Crystal record: Hf3S2Se3Te (P3m1)

The starting structure is that of HfSe2 (P-3m1), with 1/6 of the Se replaced by Te and 1/3 of the Se replaced by S in one ordered arrangement.

How was it computed?
r2SCAN+D3(BJ): meta-GGA DFT (VASP), gave the structure
PBE+D3(BJ): plane-wave DFT (VASP), relaxed for itself

Computing times, on virtual CPUs of a shared server
Method | k-points | One run
r2SCAN+D3(BJ) (VASP) | 10×10×2 | not given
r2SCAN+D3(BJ) (GPAW) | 10×10×2 | 3 min on 6 CPUs
PBE+D3(BJ) (VASP) | 10×10×2 | not given
TPSS (VASP) | 10×10×2 | not given
One run is the wall time to compute the 9-atom cell from scratch, at fixed geometry with those k-points, plus any analysis of its bands, orbitals and charges, which differs between methods.

The density of states is a broadened average over interpolated bands, and can be 20% or more from the value at the Fermi level itself. The orbitals' densities at the program's own Fermi level add up to more than the r2SCAN+D3(BJ) density of states. Two such values in three are over 10% too low, and some by half. The formation energy's elemental references include the S8 molecule.

Where are the atoms?
The crystal is trigonal (P3m1). Its primitive cell in POSCAR format:
Hf3S2Se3Te
1.0
-1.8659 3.2318 0
-1.8659 -3.2318 0
0 0 18.6212
S Se Te Hf
2 3 1 3
Direct
0.6667 0.3333 0.2524
0.6667 0.3333 0.9301
0.3333 0.6667 0.0881
0.6667 0.3333 0.5757
0.3333 0.6667 0.4102
0.3333 0.6667 0.758
0 0 0.0033
0 0 0.3252
0 0 0.657

What does the calculation predict?
Property | r2SCAN+D3(BJ) | PBE+D3(BJ)
Formation energy (eV/atom) | −1.564 | −1.363
Volume per atom (Å³) | 24.95 | 23.92
Density of states at E_F (states/eV per atom) | 0.11 | 0.16

It has no band gap in r2SCAN+D3(BJ), and the states at the Fermi level are mainly Hf d.